Relaxed structures: Cu

One point defect at a time was put into pure Cu: Cu vacancy; Cu interstitial; H interstitial. The perfect cell has 36 atoms. Its lattice was held, and the atoms relaxed.

A neutral Cu vacancy in Cu (P63/mmc), 36-atom cell, relaxed in PBE (GPAW):
{"group": "P-6m2", "cell": {"a": 7.696, "c": 8.487}, "sites": [["Cu", "1b", 0, 0, 0.5], ["Cu", "1c", "1/3", "2/3", 0], ["Cu", "1d", "1/3", "2/3", 0.5], ["Cu", "1e", "2/3", "1/3", 0], ["Cu", "1f", "2/3", "1/3", 0.5], ["Cu", "6l", 0.3295, 0, 0], ["Cu", "6m", 0, 0.3335, 0.5], ["Cu", "6n", 0.1103, 0.2206, 0.2476], ["Cu", "6n", 0.1108, 0.5554, 0.2488], ["Cu", "6n", 0.4434, 0.2217, 0.2494]]}

A neutral Cu interstitial in Cu (P63/mmc), 36-atom cell, relaxed in PBE (GPAW):
37
Lattice="7.6965 0 0 -3.8482 6.6653 0 0 0 8.4869" pbc="T T T"
Cu 0.106 1.725 0.695
Cu 2.407 5.71 0.695
Cu -2.578 5.932 1.046
Cu 5.185 1.45 1.15
Cu 2.55 1.505 1.115
Cu -1.302 3.742 1.091
Cu 1.242 3.727 1.093
Cu 3.82 3.704 1.115
Cu -0.044 5.922 1.091
Cu 7.137 0.323 2.246
Cu -0.03 2.827 3.124
Cu 1.385 5.278 3.124
Cu 3.785 0.761 3.174
Cu 2.534 2.98 3.201
Cu 5.082 3.006 3.174
Cu -1.198 5.135 3.196
Cu 1.425 0.71 3.319
Cu 3.946 5.076 3.319
Cu 5.985 0.988 3.912
Cu 1.226 3.735 5.194
Cu -1.335 3.665 5.263
Cu -2.524 5.901 5.332
Cu 0.007 5.989 5.263
Cu 0.066 1.476 5.373
Cu 2.528 1.526 5.362
Cu 3.791 3.713 5.362
Cu 2.603 5.87 5.373
Cu 4.895 1.617 5.717
Cu -0.028 3.051 7.271
Cu 1.192 5.164 7.271
Cu 1.322 0.706 7.393
Cu 6.418 0.738 7.408
Cu -1.287 5.187 7.423
Cu 3.898 5.167 7.393
Cu 2.535 2.98 7.469
Cu 3.805 0.716 7.599
Cu 5.131 3.012 7.599

A neutral H interstitial in Cu (P63/mmc), 36-atom cell, relaxed in PBE (GPAW):
{"group": "P-3m1", "cell": {"a": 7.696, "c": 8.487}, "sites": [["Cu", "6i", 0.1108, 0.5554, 0.8754], ["Cu", "6i", 0.1111, 0.5556, 0.3756], ["Cu", "6i", 0.1112, 0.2224, 0.3757], ["Cu", "6i", 0.1136, 0.2272, 0.8724], ["Cu", "6i", 0.2223, 0.4446, 0.625], ["Cu", "6i", 0.223, 0.446, 0.1261], ["H", "1a", 0, 0, 0]]}
